Computed properties of La3AlTl3Sn2 (Cm)

This crystal was built from La3Ga4Sn2 (C2/m) by replacing Ga by Tl, then replacing 25% of the Tl by Al in an ordered pattern.

r2SCAN: meta-GGA DFT (VASP), gave the structure
PBEsol: plane-wave DFT (VASP), relaxed for itself
SevenNet-0: machine-learned potential, relaxed for itself
TM: meta-GGA DFT (VASP), relaxed for itself

Computing times, on virtual CPUs of a shared Intel Xeon server
Method | k-points | One run
r2SCAN (VASP) | 8×8×4 | 4.6 min on 16 CPUs
PBEsol (VASP) | 8×8×4 | 2.8 min on 8 CPUs
TM (VASP) | 8×8×4 | 7.1 min on 16 CPUs
SevenNet-0 | n/a | under 1 s on 1 CPU
One run is the wall time to compute the 9-atom cell from scratch, at fixed geometry with those k-points, plus any analysis of its bands, orbitals and charges, which differs between methods.

TM is Tao and Mo's meta-GGA, which comes from an expansion of the density matrix. The density of states is a broadened average over interpolated bands, and can be 20% or more from the value at the Fermi level itself.

The crystal is monoclinic, Cm (No. 8), with a = 12.389 Å, b = 4.702 Å, c = 9.367 Å, β = 101.3°. Its sites are Al 2a (0.9778, 0, 0.642); Tl 2a (0.0102, 0, 0.356), 2a (0.6831, 0, 0.010), 2a (0.3206, 0, 0.991); Sn 2a (0.6391, 0, 0.306), 2a (0.3725, 0, 0.697); La 2a (0.0017, 0, 0.995), 2a (0.6664, 0, 0.664), 2a (0.3286, 0, 0.339).

Property | Method and value
Formation energy (eV/atom) | r2SCAN gives −0.584, PBEsol gives −0.513, SevenNet-0 gives −0.471, TM gives −0.525
Volume per atom (Å³) | r2SCAN gives 29.73, PBEsol gives 28.44, SevenNet-0 gives 29.95, TM gives 28.45
Bulk modulus (GPa) | SevenNet-0 gives 48
Density of states within 0.4 eV of E_F (states/eV per atom) | r2SCAN gives 0.33, PBEsol gives 0.37, TM gives 0.38

It has no band gap in r2SCAN, and the states at the Fermi level are mainly La d and Tl p.

At 0 K, SevenNet-0 finds a vibration that is very soft or unstable. Its r2SCAN energy of mixing from La3Tl4Sn2 and La3Al4Sn2 in the C2/m structure is +28 meV/atom.